Computed properties of Ca3AuIn3Ge2 (P-62m)

The starting structure is a calculated one from the Alexandria database (agm002331502).

Method
Structure relaxed by r2SCAN in our DFT code. Relaxed separately: PBEsol (our DFT code) and the machine-learned potential PET-OMat-S.

Computing times, on virtual CPUs of a shared AMD EPYC server
Method | k-points | One run
r2SCAN (our DFT code) | 5×5×7 | 46 s on 1 CPU
r2SCAN (VASP) | 5×5×7 | not given
PBEsol (our DFT code) | 5×5×7 | 28 s on 1 CPU
r2SCAN+SOC (our DFT code) | 5×5×7 | 77 s on 2 CPUs
HSE06 (our DFT code) | 5×5×7 | 58 s on 6 CPUs
PET-OMat-S | n/a | under 1 s on 1 CPU
One run is the wall time to compute the 9-atom cell from scratch, at fixed geometry with those k-points, plus any analysis of its bands, orbitals and charges, which differs between methods.

The density of states is a broadened average over interpolated bands, and can be 20% or more from the value at the Fermi level itself.

Properties
Property | r2SCAN | PBEsol | PET-OMat-S
Formation energy (eV/atom) | −0.685 | −0.629 | −0.585
Volume per atom (Å³) | 23.51 | 22.94 | 24.29
Bulk modulus (GPa) | n/a | 60 | 51
Density of states at E_F (states/eV per atom) | 0.18 | 0.21 | n/a
Shear modulus (GPa) | n/a | 41 | 33
Debye temperature from elasticity (K) | n/a | 291 | 264
Highest phonon at Γ (cm⁻¹) | n/a | 202 | 203

It has no band gap in r2SCAN. It has none in HSE06 either.

Stability
At 0 K, PBEsol finds no imaginary vibration at the zone centre.

Structure
The crystal is hexagonal (P-62m). Its primitive cell in POSCAR format:
Ca3AuIn3Ge2
1.0
7.3739 0 0
-3.687 6.386 0
0 0 4.4935
Ca Ge In Au
3 2 3 1
Direct
0.4176 0 0
0.5824 0.5824 0
0 0.4176 0
0.3333 0.6667 0.5
0.6667 0.3333 0.5
0.7514 0 0.5
0.2486 0.2486 0.5
0 0.7514 0.5
0 0 0